Relaxed structures: Pd4GaAl3

One point defect at a time was put into Pd4GaAl3: Ga vacancy; Pd vacancy (13-fold site); Ga-on-Pd antisite (13-fold site). The perfect cell has 32 atoms. Its lattice was held, and the atoms relaxed.

Pd4GaAl3 (R3), relaxed in PBEsol:
{"group": "R3", "cell": {"a": 6.869, "c": 8.406}, "sites": [["Al", "9b", 0.1048, 0.3968, 0.9033], ["Ga", "3a", 0, 0, 0.6959], ["Pd", "3a", 0, 0, 0.9994], ["Pd", "9b", 0.0277, 0.764, 0.4694]]}

A neutral Ga vacancy in Pd4GaAl3 (R3), 32-atom cell, relaxed in r2SCAN:
{"group": "R3", "cell": {"a": 13.781, "c": 8.437}, "sites": [["Al", "9b", 0.0208, 0.8866, 0.2381], ["Al", "9b", 0.0212, 0.3867, 0.2359], ["Al", "9b", 0.032, 0.8157, 0.5724], ["Al", "9b", 0.1882, 0.7168, 0.5672], ["Ga", "9b", 0.0012, 0.5009, 0.6961], ["Pd", "3a", 0, 0, 0.9975], ["Pd", "9b", 0.0474, 0.1997, 0.8031], ["Pd", "9b", 0.049, 0.7012, 0.8032], ["Pd", "9b", 0.1327, 0.0159, 0.4693], ["Pd", "9b", 0.1529, 0.4513, 0.8003], ["Pd", "9b", 0.1666, 0.3335, 0.3342]]}

A neutral Ga vacancy in Pd4GaAl3 (R3), 32-atom cell, relaxed in PBEsol:
{"group": "R3", "cell": {"a": 13.737, "c": 8.406}, "sites": [["Al", "9b", 0.0209, 0.8864, 0.2382], ["Al", "9b", 0.0215, 0.3865, 0.2359], ["Al", "9b", 0.0315, 0.8159, 0.5729], ["Al", "9b", 0.1885, 0.7165, 0.5666], ["Ga", "9b", 0.0007, 0.5006, 0.6958], ["Pd", "3a", 0, 0, 0.9977], ["Pd", "9b", 0.0001, 0.4999, 0.0007], ["Pd", "9b", 0.0473, 0.2001, 0.8032], ["Pd", "9b", 0.0486, 0.701, 0.8031], ["Pd", "9b", 0.1322, 0.0157, 0.4699], ["Pd", "9b", 0.1532, 0.4515, 0.8003]]}

A neutral Pd vacancy (13-fold site) in Pd4GaAl3 (R3), 32-atom cell, relaxed in r2SCAN:
31
Lattice="0 0 -8.4371 0 7.9566 2.8124 6.8906 -3.9783 2.8124" pbc="T T T"
Al 1.72 0.26 -6.453
Ga 0.008 3.968 -5.362
Pd 5.172 -0.165 -4.477
Pd 0.726 1.53 -4.465
Pd 1.698 5.821 -4.449
Al 5.825 -2.627 -3.618
Al 2.816 0.386 -3.621
Al 5.158 2.238 -3.628
Al 2.361 3.364 -3.627
Pd 0.001 3.998 -2.803
Pd 6.877 3.974 -2.816
Ga 3.411 5.981 -2.559
Pd 4.451 0.582 -1.658
Pd 1.709 1.816 -1.664
Pd 4.149 3.56 -1.663
Al 1.671 4.284 -0.853
Al 5.165 -1.751 -0.819
Al 2.368 -0.637 -0.828
Al 6.264 2.381 -0.742
Pd 3.427 5.961 -0.022
Ga 3.435 1.989 0.247
Ga 0.047 7.854 0.182
Pd 1 2.576 1.144
Pd 5.183 3.797 1.147
Pd 0.714 5.549 1.137
Pd 4.161 -0.413 1.15
Al 6.24 -1.611 1.997
Al 5.899 1.41 1.97
Al 2.801 4.369 1.994
Pd 3.448 1.992 2.81
Pd 4.45 4.563 3.963

A neutral Pd vacancy (13-fold site) in Pd4GaAl3 (R3), 32-atom cell, relaxed in PBEsol:
31
Lattice="0 0 -8.4056 0 7.9313 2.8019 6.8687 -3.9656 2.8019" pbc="T T T"
Al 1.716 0.256 -6.422
Ga 0.004 3.957 -5.345
Pd 5.155 -0.162 -4.462
Pd 0.723 1.531 -4.449
Pd 1.695 5.8 -4.435
Al 5.801 -2.613 -3.607
Al 2.8 0.374 -3.61
Al 5.145 2.23 -3.611
Al 2.353 3.351 -3.615
Pd 0 3.982 -2.797
Pd 6.857 3.961 -2.807
Ga 3.399 5.961 -2.55
Pd 4.435 0.58 -1.651
Pd 1.704 1.815 -1.657
Pd 4.14 3.548 -1.655
Al 1.666 4.28 -0.855
Al 5.152 -1.744 -0.812
Al 2.359 -0.631 -0.82
Al 6.25 2.372 -0.733
Pd 3.418 5.942 -0.018
Ga 3.423 1.984 0.244
Ga 0.05 7.828 0.177
Pd 4.151 -0.411 1.148
Pd 0.995 2.566 1.139
Pd 5.162 3.791 1.144
Pd 0.714 5.53 1.137
Al 6.22 -1.612 1.988
Al 5.878 1.408 1.962
Al 2.79 4.348 1.986
Pd 3.439 1.983 2.798
Pd 4.434 4.545 3.949

A neutral Ga-on-Pd antisite (13-fold site) in Pd4GaAl3 (R3), 32-atom cell, relaxed in r2SCAN:
32
Lattice="0 0 -8.4371 0 7.9566 2.8124 6.8906 -3.9783 2.8124" pbc="T T T"
Al 1.762 0.307 -6.538
Pd 3.434 2.008 -5.624
Ga 3.572 -2.006 -5.401
Ga 0.017 3.978 -5.353
Pd 5.183 -0.175 -4.459
Pd 0.729 1.488 -4.478
Pd 1.705 5.824 -4.412
Al 5.811 -2.621 -3.616
Al 2.881 0.475 -3.603
Al 5.16 2.244 -3.647
Al 2.356 3.347 -3.633
Pd 0.017 4.012 -2.777
Pd 6.879 3.976 -2.782
Pd 4.466 0.559 -1.655
Pd 1.718 1.786 -1.667
Pd 4.125 3.565 -1.678
Ga 1.042 6.576 -1.668
Al 6.174 2.344 -0.885
Al 5.165 -1.758 -0.839
Al 2.372 -0.642 -0.813
Al 1.731 4.125 -0.759
Pd 3.385 5.977 -0.047
Ga 6.827 -3.92 0.319
Ga 3.455 1.982 0.25
Pd 4.158 -0.426 1.126
Pd 5.202 3.773 1.135
Pd 0.698 5.58 1.097
Pd 0.994 2.592 1.172
Al 6.25 -1.593 2.006
Al 5.769 1.335 2.013
Al 2.787 4.381 1.991
Pd 4.427 4.561 3.928

A neutral Ga-on-Pd antisite (13-fold site) in Pd4GaAl3 (R3), 32-atom cell, relaxed in PBEsol:
32
Lattice="0 0 -8.4056 0 7.9313 2.8019 6.8687 -3.9656 2.8019" pbc="T T T"
Al 1.76 0.307 -6.51
Pd 3.422 2.004 -5.603
Ga 3.554 -1.998 -5.381
Ga 0.017 3.967 -5.335
Pd 0.728 1.488 -4.46
Pd 5.167 -0.175 -4.441
Pd 1.699 5.806 -4.399
Al 5.793 -2.613 -3.6
Al 2.87 0.467 -3.591
Al 5.147 2.237 -3.632
Al 2.345 3.343 -3.617
Pd 0.016 4 -2.769
Pd 6.857 3.963 -2.771
Pd 1.712 1.781 -1.662
Pd 4.114 3.555 -1.671
Ga 1.038 6.555 -1.661
Pd 4.45 0.556 -1.648
Al 6.153 2.334 -0.879
Al 5.154 -1.751 -0.834
Al 2.359 -0.639 -0.815
Al 1.729 4.113 -0.759
Pd 3.379 5.956 -0.045
Ga 3.443 1.976 0.248
Ga 6.808 -3.912 0.316
Pd 4.145 -0.426 1.12
Pd 5.184 3.764 1.133
Pd 0.698 5.559 1.092
Pd 0.99 2.583 1.167
Al 6.229 -1.593 1.998
Al 5.747 1.333 2.005
Al 2.779 4.364 1.983
Pd 4.413 4.546 3.914
